GaSeF (Pnnm)

The starting structure is a calculated one from the Alexandria database (agm005605549).

We optimised the atoms and lattice with plane-wave HSE06+D3 in VASP, keeping the symmetry. We then ran G0W0@r2SCAN (VASP) on the result. For comparison we relaxed it with r2SCAN+D3(BJ) (VASP).

Computing times, on virtual CPUs of a shared AMD EPYC server
Method | k-points | One run
HSE06+D3 (VASP) | 4×2×5 | 53 min on 16 CPUs
r2SCAN+D3(BJ) (VASP) | 5×2×7 | 3.4 min on 6 CPUs
OFR2 (VASP) | 5×2×7 | 2.1 min on 4 CPUs
MS-B86bl (VASP) | 5×2×7 | 3 min on 4 CPUs
G0W0@r2SCAN (VASP) | 4×2×5 | 23 min on 16 CPUs
One run is the wall time to compute the 12-atom cell from scratch, at fixed geometry with those k-points, plus any analysis of its bands, orbitals and charges, which differs between methods. Semilocal runs correct the energies, forces and stresses of HSE06+D3 (VASP) for a coarse k-mesh, and a single run's time leaves them out.

The G0W0@r2SCAN gap is rough, as its basis and k-mesh aren't fully converged. HSE06+D3 (VASP): In tests on layered crystals, this functional mostly had a layer's own lattice within 1%, but put the layers 2 to 3% too far apart. The HSE06+D3 k-mesh is coarse, which can put its gap about 0.05 eV off.

The crystal is orthorhombic (Pnnm). Its primitive cell in fractional coordinates:
a, b, c = 5.246, 12.024, 3.795 Å; α, β, γ = 90°, 90°, 90°
F 0.2099 0.9245 0
F 0.7901 0.0755 0
F 0.7099 0.5755 0.5
F 0.2901 0.4245 0.5
Ga 0.0377 0.1767 0
Ga 0.9623 0.8233 0
Ga 0.5377 0.3233 0.5
Ga 0.4623 0.6767 0.5
Se 0.185 0.6455 0
Se 0.815 0.3545 0
Se 0.685 0.8545 0.5
Se 0.315 0.1455 0.5

Ga has 1 F at 1.78 and 3 Se at 2.42 to 2.44 Å.

Property | Method and value
Band gap (eV) | HSE06+D3 gives 3.83, G0W0@r2SCAN gives 4.50, r2SCAN+D3(BJ) gives 3.03
Formation energy (eV/atom) | r2SCAN+D3(BJ) gives −1.580
Volume per atom (Å³) | HSE06+D3 gives 19.95, r2SCAN+D3(BJ) gives 19.14
Harmonic-mean electron mass (m_e) | r2SCAN+D3(BJ) gives 0.273
Harmonic-mean hole mass (m_e) | r2SCAN+D3(BJ) gives 0.83

In HSE06+D3 the gap is direct; the valence edge is mainly Se p; the conduction edge is mainly Ga s, Se p and Se s.

At 0 K, the machine-learned potential SevenNet-l3i5+D3(BJ) finds no imaginary vibration in a supercell of 48 atoms.